Relaxed structures: Pd3Nb2Se8

Biaxial strain was applied to Pd3Nb2Se8 in the (010) plane. Positive strain is tensile. Indices refer to the conventional cell of the ordered crystal (Pbam). The atoms and the rest of the lattice relaxed, so that the only stress is the imposed one.

Pd3Nb2Se8 (Pbam), relaxed in PBE:
{"group": "Pbam", "cell": {"a": 11.224, "b": 15.568, "c": 3.613}, "sites": [["Nb", "4h", 0.1897, 0.1261, 0.5], ["Pd", "2a", 0, 0, 0], ["Pd", "4g", 0.1534, 0.7272, 0], ["Se", "4g", 0.0224, 0.1575, 0], ["Se", "4g", 0.2193, 0.0048, 0], ["Se", "4h", 0.0806, 0.6303, 0.5], ["Se", "4h", 0.2202, 0.2898, 0.5]]}

Pd3Nb2Se8 (Pbam), -1.2% biaxial strain in the (010) plane, relaxed in PBE:
{"group": "Pbam", "cell": {"a": 11.099, "b": 15.689, "c": 3.569}, "sites": [["Nb", "4h", 0.1924, 0.1252, 0.5], ["Pd", "2a", 0, 0, 0], ["Pd", "4g", 0.1502, 0.7265, 0], ["Se", "4g", 0.0226, 0.1562, 0], ["Se", "4g", 0.222, 0.0041, 0], ["Se", "4h", 0.0751, 0.6298, 0.5], ["Se", "4h", 0.2201, 0.2882, 0.5]]}

Pd3Nb2Se8 (Pbam), -2.4% biaxial strain in the (010) plane, relaxed in PBE:
{"group": "Pbam", "cell": {"a": 10.964, "b": 15.799, "c": 3.525}, "sites": [["Nb", "4h", 0.196, 0.1239, 0.5], ["Pd", "2a", 0, 0, 0], ["Pd", "4g", 0.1454, 0.7252, 0], ["Se", "4g", 0.0238, 0.155, 0], ["Se", "4g", 0.2251, 0.0028, 0], ["Se", "4h", 0.0682, 0.6284, 0.5], ["Se", "4h", 0.2217, 0.2864, 0.5]]}

Pd3Nb2Se8 (Pbam), -3.6% biaxial strain in the (010) plane, relaxed in PBE:
{"group": "Pbam", "cell": {"a": 10.829, "b": 15.908, "c": 3.482}, "sites": [["Nb", "4h", 0.1999, 0.1226, 0.5], ["Pd", "2a", 0, 0, 0], ["Pd", "4g", 0.14, 0.7235, 0], ["Se", "4g", 0.0252, 0.1539, 0], ["Se", "4g", 0.2282, 0.0014, 0], ["Se", "4h", 0.061, 0.6265, 0.5], ["Se", "4h", 0.224, 0.2845, 0.5]]}

Pd3Nb2Se8 (Pbam), -3.6% biaxial strain in the (010) plane, other dimensions held, relaxed in PBE:
{"group": "Pbam", "cell": {"a": 10.829, "b": 15.571, "c": 3.482}, "sites": [["Nb", "4h", 0.2054, 0.1201, 0.5], ["Pd", "2a", 0, 0, 0], ["Pd", "4g", 0.1323, 0.7208, 0], ["Se", "4g", 0.0326, 0.1559, 0], ["Se", "4g", 0.2282, 0.996, 0], ["Se", "4h", 0.0553, 0.6209, 0.5], ["Se", "4h", 0.2337, 0.285, 0.5]]}
